Relaxed structures: Au2SnSb2

Biaxial strain was applied to Au2SnSb2 in the (0001) plane. Positive strain is tensile. Indices refer to the conventional cell of the ordered crystal (R-3m). The atoms and the rest of the lattice relaxed, so that the only stress is the imposed one.

Au2SnSb2 (R-3m), relaxed in r2SCAN (our DFT code):
{"group": "R-3m", "cell": {"a": 4.146, "c": 24.282}, "sites": [["Au", "6c", 0, 0, 0.3968], ["Sb", "6c", 0, 0, 0.2057], ["Sn", "3a", 0, 0, 0]]}

Au2SnSb2 (R-3m), relaxed in PBEsol (VASP):
{"group": "R-3m", "cell": {"a": 4.126, "c": 23.889}, "sites": [["Au", "6c", 0, 0, 0.3969], ["Sb", "6c", 0, 0, 0.2075], ["Sn", "3a", 0, 0, 0]]}

Au2SnSb2 (R-3m), relaxed in LDA (our DFT code):
{"group": "R-3m", "cell": {"a": 4.081, "c": 23.842}, "sites": [["Au", "6c", 0, 0, 0.3968], ["Sb", "6c", 0, 0, 0.208], ["Sn", "3a", 0, 0, 0]]}

Au2SnSb2 (R-3m), relaxed in HSE06 (our DFT code):
{"group": "R-3m", "cell": {"a": 4.141, "c": 24.197}, "sites": [["Au", "6c", 0, 0, 0.3972], ["Sb", "6c", 0, 0, 0.2059], ["Sn", "3a", 0, 0, 0]]}

Au2SnSb2 (R-3m), -3% biaxial strain in the (0001) plane, relaxed in r2SCAN (our DFT code):
{"group": "R-3m", "cell": {"a": 4.021, "c": 25.569}, "sites": [["Au", "6c", 0, 0, 0.3977], ["Sb", "6c", 0, 0, 0.2045], ["Sn", "3a", 0, 0, 0]]}

Au2SnSb2 (R-3m), -3% biaxial strain in the (0001) plane, relaxed in PBEsol (VASP):
{"group": "R-3m", "cell": {"a": 4.004, "c": 25.194}, "sites": [["Au", "6c", 0, 0, 0.3979], ["Sb", "6c", 0, 0, 0.2066], ["Sn", "3a", 0, 0, 0]]}

Au2SnSb2 (R-3m), -3% biaxial strain in the (0001) plane, relaxed in LDA (our DFT code):
{"group": "R-3m", "cell": {"a": 3.959, "c": 25.092}, "sites": [["Au", "6c", 0, 0, 0.3977], ["Sb", "6c", 0, 0, 0.2065], ["Sn", "3a", 0, 0, 0]]}

Au2SnSb2 (R-3m), -3% biaxial strain in the (0001) plane, relaxed in HSE06 (our DFT code):
{"group": "R-3m", "cell": {"a": 4.017, "c": 25.479}, "sites": [["Au", "6c", 0, 0, 0.3981], ["Sb", "6c", 0, 0, 0.204], ["Sn", "3a", 0, 0, 0]]}

Au2SnSb2 (R-3m), -1.5% biaxial strain in the (0001) plane, relaxed in r2SCAN (our DFT code):
{"group": "R-3m", "cell": {"a": 4.083, "c": 24.9}, "sites": [["Au", "6c", 0, 0, 0.3972], ["Sb", "6c", 0, 0, 0.2049], ["Sn", "3a", 0, 0, 0]]}

Au2SnSb2 (R-3m), -1.5% biaxial strain in the (0001) plane, relaxed in PBEsol (VASP):
{"group": "R-3m", "cell": {"a": 4.066, "c": 24.535}, "sites": [["Au", "6c", 0, 0, 0.3974], ["Sb", "6c", 0, 0, 0.2074], ["Sn", "3a", 0, 0, 0]]}

Au2SnSb2 (R-3m), -1.5% biaxial strain in the (0001) plane, relaxed in LDA (our DFT code):
{"group": "R-3m", "cell": {"a": 4.02, "c": 24.458}, "sites": [["Au", "6c", 0, 0, 0.3972], ["Sb", "6c", 0, 0, 0.2075], ["Sn", "3a", 0, 0, 0]]}

Au2SnSb2 (R-3m), -1.5% biaxial strain in the (0001) plane, relaxed in HSE06 (our DFT code):
{"group": "R-3m", "cell": {"a": 4.079, "c": 24.81}, "sites": [["Au", "6c", 0, 0, 0.3977], ["Sb", "6c", 0, 0, 0.2048], ["Sn", "3a", 0, 0, 0]]}

Au2SnSb2 (R-3m), +1.5% biaxial strain in the (0001) plane, relaxed in r2SCAN (our DFT code):
{"group": "R-3m", "cell": {"a": 4.207, "c": 23.762}, "sites": [["Au", "6c", 0, 0, 0.3964], ["Sb", "6c", 0, 0, 0.2064], ["Sn", "3a", 0, 0, 0]]}

Au2SnSb2 (R-3m), +1.5% biaxial strain in the (0001) plane, relaxed in PBEsol (VASP):
{"group": "R-3m", "cell": {"a": 4.19, "c": 23.304}, "sites": [["Au", "6c", 0, 0, 0.3966], ["Sb", "6c", 0, 0, 0.2082], ["Sn", "3a", 0, 0, 0]]}

Au2SnSb2 (R-3m), +1.5% biaxial strain in the (0001) plane, relaxed in LDA (our DFT code):
{"group": "R-3m", "cell": {"a": 4.142, "c": 23.272}, "sites": [["Au", "6c", 0, 0, 0.3964], ["Sb", "6c", 0, 0, 0.2083], ["Sn", "3a", 0, 0, 0]]}

Au2SnSb2 (R-3m), +1.5% biaxial strain in the (0001) plane, relaxed in HSE06 (our DFT code):
{"group": "R-3m", "cell": {"a": 4.204, "c": 23.606}, "sites": [["Au", "6c", 0, 0, 0.3967], ["Sb", "6c", 0, 0, 0.2066], ["Sn", "3a", 0, 0, 0]]}

Au2SnSb2 (R-3m), +3% biaxial strain in the (0001) plane, relaxed in r2SCAN (our DFT code):
{"group": "R-3m", "cell": {"a": 4.269, "c": 23.249}, "sites": [["Au", "6c", 0, 0, 0.3962], ["Sb", "6c", 0, 0, 0.2073], ["Sn", "3a", 0, 0, 0]]}

Au2SnSb2 (R-3m), +3% biaxial strain in the (0001) plane, relaxed in PBEsol (VASP):
{"group": "R-3m", "cell": {"a": 4.252, "c": 22.762}, "sites": [["Au", "6c", 0, 0, 0.3964], ["Sb", "6c", 0, 0, 0.209], ["Sn", "3a", 0, 0, 0]]}

Au2SnSb2 (R-3m), +3% biaxial strain in the (0001) plane, relaxed in LDA (our DFT code):
{"group": "R-3m", "cell": {"a": 4.203, "c": 22.744}, "sites": [["Au", "6c", 0, 0, 0.3962], ["Sb", "6c", 0, 0, 0.2089], ["Sn", "3a", 0, 0, 0]]}

Au2SnSb2 (R-3m), +3% biaxial strain in the (0001) plane, relaxed in HSE06 (our DFT code):
{"group": "R-3m", "cell": {"a": 4.266, "c": 22.969}, "sites": [["Au", "6c", 0, 0, 0.3963], ["Sb", "6c", 0, 0, 0.2076], ["Sn", "3a", 0, 0, 0]]}

Au2SnSb2 (R-3m), +3% biaxial strain in the (0001) plane, other dimensions held, relaxed in r2SCAN (our DFT code):
{"group": "R-3m", "cell": {"a": 4.269, "c": 24.29}, "sites": [["Au", "6c", 0, 0, 0.3964], ["Sb", "6c", 0, 0, 0.2057], ["Sn", "3a", 0, 0, 0]]}

Au2SnSb2 (R-3m), +3% biaxial strain in the (0001) plane, other dimensions held, relaxed in PBEsol (VASP):
{"group": "R-3m", "cell": {"a": 4.252, "c": 23.864}, "sites": [["Au", "6c", 0, 0, 0.3969], ["Sb", "6c", 0, 0, 0.2085], ["Sn", "3a", 0, 0, 0]]}

Au2SnSb2 (R-3m), +3% biaxial strain in the (0001) plane, other dimensions held, relaxed in LDA (our DFT code):
{"group": "R-3m", "cell": {"a": 4.203, "c": 23.837}, "sites": [["Au", "6c", 0, 0, 0.3968], ["Sb", "6c", 0, 0, 0.2094], ["Sn", "3a", 0, 0, 0]]}

Au2SnSb2 (R-3m), +3% biaxial strain in the (0001) plane, other dimensions held, relaxed in HSE06 (our DFT code):
{"group": "R-3m", "cell": {"a": 4.266, "c": 24.188}, "sites": [["Au", "6c", 0, 0, 0.397], ["Sb", "6c", 0, 0, 0.2059], ["Sn", "3a", 0, 0, 0]]}
